Relaxed structures: Zr2Ti6Si7Ge

One point defect at a time was put into Zr2Ti6Si7Ge: Si vacancy (site 1 of 5); Zr-on-Ti antisite (site 3 of 5); Zr-on-Ti antisite (site 5 of 5). The perfect cell has 32 atoms. Its lattice was held, and the atoms relaxed.

A neutral Si vacancy (site 1 of 5) in Zr2Ti6Si7Ge (Cm), 32-atom cell, relaxed in r2SCAN:
31
Lattice="0 7.3733 0 -0.0387 -3.6866 6.6703 10.1926 0 -0.0591" pbc="T T T"
Ti 9.79 0.003 0.433
Ti 9.845 3.685 0.41
Ti 4.746 -0.101 0.488
Ti 4.688 3.788 0.521
Si 7.329 0.007 1.398
Ge 7.376 3.679 1.381
Ge 2.287 -0.004 1.45
Si 2.238 3.691 1.46
Si 5.78 1.826 1.866
Si 0.73 1.86 1.994
Si 0.745 5.513 1.998
Si 5.843 5.548 2.055
Ti 8.486 1.818 2.796
Ti 3.443 5.5 2.83
Ti 8.516 5.556 2.799
Ti 3.4 1.873 2.876
Ti 5.97 0.089 3.736
Ti 5.95 3.598 3.737
Ti 0.867 0.007 3.839
Ti 0.884 3.68 3.837
Si 8.449 -0.004 4.597
Si 8.453 3.69 4.568
Si 3.477 -0.069 4.653
Si 3.473 3.755 4.683
Si 9.862 -1.846 5.214
Si 4.752 1.836 5.218
Si 9.859 1.847 5.196
Zr 7.151 -1.865 6.056
Zr 2.153 1.824 6.129
Zr 7.227 1.863 6.113
Zr 2.193 -1.823 6.163

A neutral Si vacancy (site 1 of 5) in Zr2Ti6Si7Ge (Cm), 32-atom cell, relaxed in PBEsol:
31
Lattice="0 7.3455 0 -0.0387 -3.6728 6.6123 10.1355 0 -0.0589" pbc="T T T"
Ti 9.741 0.003 0.43
Ti 9.791 3.671 0.409
Ti 4.722 -0.086 0.475
Ti 4.669 3.759 0.505
Ge 2.282 -0.004 1.437
Si 7.296 0.01 1.383
Si 2.235 3.678 1.446
Ge 7.342 3.662 1.368
Si 5.745 1.821 1.867
Si 0.722 1.852 1.979
Si 0.733 5.494 1.98
Si 5.804 5.526 2.024
Ti 8.441 1.811 2.769
Ti 3.418 5.48 2.804
Ti 8.463 5.535 2.77
Ti 3.376 1.866 2.853
Ti 5.931 0.071 3.714
Ti 5.913 3.601 3.714
Ti 0.863 0.005 3.807
Ti 0.878 3.668 3.806
Si 8.396 3.677 4.526
Si 3.447 -0.074 4.609
Si 8.393 -0.004 4.555
Si 3.444 3.746 4.639
Si 9.813 -1.84 5.171
Si 4.733 1.83 5.173
Si 9.812 1.84 5.153
Zr 7.099 -1.857 5.999
Zr 2.184 -1.817 6.114
Zr 2.149 1.818 6.078
Zr 7.193 1.855 6.062

A neutral Zr-on-Ti antisite (site 3 of 5) in Zr2Ti6Si7Ge (Cm), 32-atom cell, relaxed in r2SCAN:
32
Lattice="0 7.3733 0 -0.0387 -3.6866 6.6703 10.1926 0 -0.0591" pbc="T T T"
Ti 4.76 0 0.438
Ti 9.808 0 0.437
Zr 9.836 3.687 0.436
Ti 4.704 3.687 0.468
Ge 2.322 0 1.44
Si 7.344 0 1.409
Ge 7.317 3.687 1.42
Si 2.282 3.687 1.464
Si 0.777 1.824 2.034
Si 5.826 1.815 1.963
Si 0.777 5.549 2.034
Si 5.826 5.558 1.963
Ti 8.51 1.815 2.792
Ti 8.51 5.558 2.792
Ti 3.427 1.865 2.854
Ti 3.427 5.508 2.854
Ti 0.862 0 3.845
Ti 5.953 0 3.79
Ti 0.877 3.687 3.812
Ti 5.927 3.687 3.793
Si 3.362 0 4.618
Si 8.444 0 4.574
Si 3.358 3.687 4.637
Si 8.439 3.687 4.55
Si 9.866 -1.874 5.159
Si 4.768 -1.838 5.234
Si 4.768 1.838 5.234
Si 9.866 1.874 5.159
Zr 7.242 -1.865 6.109
Zr 7.242 1.865 6.109
Zr 2.156 -1.831 6.154
Zr 2.156 1.831 6.154

A neutral Zr-on-Ti antisite (site 3 of 5) in Zr2Ti6Si7Ge (Cm), 32-atom cell, relaxed in PBEsol:
32
Lattice="0 7.3455 0 -0.0387 -3.6728 6.6123 10.1355 0 -0.0589" pbc="T T T"
Ti 4.735 0 0.434
Ti 9.759 0 0.431
Zr 9.784 3.673 0.431
Ti 4.682 3.673 0.464
Ge 2.317 0 1.428
Si 7.312 0 1.394
Si 2.276 3.673 1.45
Ge 7.283 3.673 1.408
Si 5.786 1.809 1.945
Si 5.786 5.537 1.945
Si 0.765 1.816 2.016
Si 0.765 5.53 2.016
Ti 8.46 1.81 2.766
Ti 3.404 1.858 2.828
Ti 3.404 5.487 2.828
Ti 8.46 5.536 2.766
Ti 0.854 0 3.813
Ti 5.917 0 3.758
Ti 0.868 3.673 3.78
Ti 5.891 3.673 3.759
Si 8.388 0 4.532
Si 8.381 3.673 4.508
Si 3.334 0 4.576
Si 3.33 3.673 4.595
Si 9.817 -1.868 5.115
Si 9.817 1.868 5.115
Si 4.749 -1.831 5.19
Si 4.749 1.831 5.19
Zr 7.207 -1.857 6.059
Zr 2.147 -1.825 6.104
Zr 2.147 1.825 6.104
Zr 7.207 1.857 6.059

A neutral Zr-on-Ti antisite (site 5 of 5) in Zr2Ti6Si7Ge (Cm), 32-atom cell, relaxed in r2SCAN:
32
Lattice="0 7.3733 0 -0.0387 -3.6866 6.6703 10.1926 0 -0.0591" pbc="T T T"
Ti 4.763 0 0.444
Ti 9.806 0 0.432
Ti 9.851 3.687 0.415
Zr 4.707 3.687 0.482
Ge 2.293 0 1.425
Si 7.37 0 1.425
Ge 7.425 3.687 1.419
Si 2.19 3.687 1.461
Si 5.87 1.793 2.003
Si 0.73 1.851 1.992
Si 0.73 5.523 1.992
Si 5.87 5.58 2.003
Ti 8.522 1.812 2.823
Ti 3.411 1.866 2.827
Ti 3.411 5.508 2.827
Ti 8.522 5.561 2.823
Ti 0.842 0 3.822
Ti 5.972 0 3.815
Ti 0.847 3.687 3.819
Ti 5.958 3.687 3.784
Si 3.353 0 4.581
Si 8.454 0 4.615
Si 3.337 3.687 4.609
Si 8.458 3.687 4.578
Si 4.769 -1.869 5.189
Si 9.863 -1.845 5.204
Si 9.863 1.845 5.204
Si 4.769 1.869 5.189
Zr 7.251 -1.868 6.125
Zr 2.143 -1.828 6.139
Zr 2.143 1.828 6.139
Zr 7.251 1.868 6.125

A neutral Zr-on-Ti antisite (site 5 of 5) in Zr2Ti6Si7Ge (Cm), 32-atom cell, relaxed in PBEsol:
32
Lattice="0 7.3455 0 -0.0387 -3.6728 6.6123 10.1355 0 -0.0589" pbc="T T T"
Ti 4.737 0 0.44
Ti 9.756 0 0.427
Ti 9.796 3.673 0.412
Zr 4.685 3.673 0.476
Ge 2.289 0 1.412
Si 7.337 0 1.41
Si 2.185 3.673 1.447
Ge 7.389 3.673 1.406
Si 0.719 1.842 1.974
Si 5.829 1.787 1.985
Si 0.719 5.503 1.974
Si 5.829 5.559 1.985
Ti 8.47 1.805 2.797
Ti 3.389 1.86 2.8
Ti 3.389 5.486 2.8
Ti 8.47 5.54 2.797
Ti 0.834 0 3.789
Ti 5.935 0 3.783
Ti 0.838 3.673 3.786
Ti 5.922 3.673 3.751
Si 3.325 0 4.539
Si 8.4 3.673 4.536
Si 8.397 0 4.574
Si 3.309 3.673 4.568
Si 4.749 -1.862 5.145
Si 4.749 1.862 5.145
Si 9.815 -1.838 5.16
Si 9.815 1.838 5.16
Zr 7.214 -1.86 6.075
Zr 2.137 -1.821 6.089
Zr 2.137 1.821 6.089
Zr 7.214 1.86 6.075
